Relaxed structures: TaMoCo4Ni2

Biaxial strain was applied to TaMoCo4Ni2 in the (010) plane. Positive strain is tensile. Indices refer to the conventional cell of the ordered crystal (Amm2). On the hexagonal axes of the simpler crystal in which Co and Ni aren't told apart, (010) is of the type {11-20}. The atoms and the rest of the lattice relaxed, so that the only stress is the imposed one.

TaMoCo4Ni2 (Amm2), -0.8% biaxial strain in the (010) plane, spin-polarized, relaxed in LDA (VASP):
{"group": "Amm2", "cell": {"a": 4.017, "b": 5.128, "c": 8.563}, "sites": [["Co", "4d", 0, 0.2343, 0.082], ["Co", "4e", 0.5, 0.2414, 0.9161], ["Mo", "2a", 0, 0, 0.3412], ["Ni", "2a", 0, 0, 0.8406], ["Ni", "2b", 0.5, 0, 0.1623], ["Ta", "2b", 0.5, 0, 0.6597]]}

TaMoCo4Ni2 (Amm2), +0.8% biaxial strain in the (010) plane, spin-polarized, relaxed in LDA (VASP):
{"group": "Amm2", "cell": {"a": 4.082, "b": 5.061, "c": 8.701}, "sites": [["Co", "4d", 0, 0.2358, 0.0807], ["Co", "4e", 0.5, 0.2419, 0.917], ["Mo", "2a", 0, 0, 0.3405], ["Ni", "2a", 0, 0, 0.8401], ["Ni", "2b", 0.5, 0, 0.1632], ["Ta", "2b", 0.5, 0, 0.6607]]}

TaMoCo4Ni2 (Amm2), +1.6% biaxial strain in the (010) plane, spin-polarized, relaxed in LDA (VASP):
{"group": "Amm2", "cell": {"a": 4.114, "b": 5.033, "c": 8.771}, "sites": [["Co", "4d", 0, 0.2364, 0.0801], ["Co", "4e", 0.5, 0.242, 0.9174], ["Mo", "2a", 0, 0, 0.3405], ["Ni", "2a", 0, 0, 0.8398], ["Ni", "2b", 0.5, 0, 0.1637], ["Ta", "2b", 0.5, 0, 0.661]]}

TaMoCo4Ni2 (Amm2), +1.6% biaxial strain in the (010) plane, other dimensions held, spin-polarized, relaxed in LDA (VASP):
{"group": "Amm2", "cell": {"a": 4.114, "b": 5.093, "c": 8.771}, "sites": [["Co", "4d", 0, 0.2358, 0.0805], ["Co", "4e", 0.5, 0.242, 0.917], ["Mo", "2a", 0, 0, 0.341], ["Ni", "2a", 0, 0, 0.8401], ["Ni", "2b", 0.5, 0, 0.1634], ["Ta", "2b", 0.5, 0, 0.6604]]}
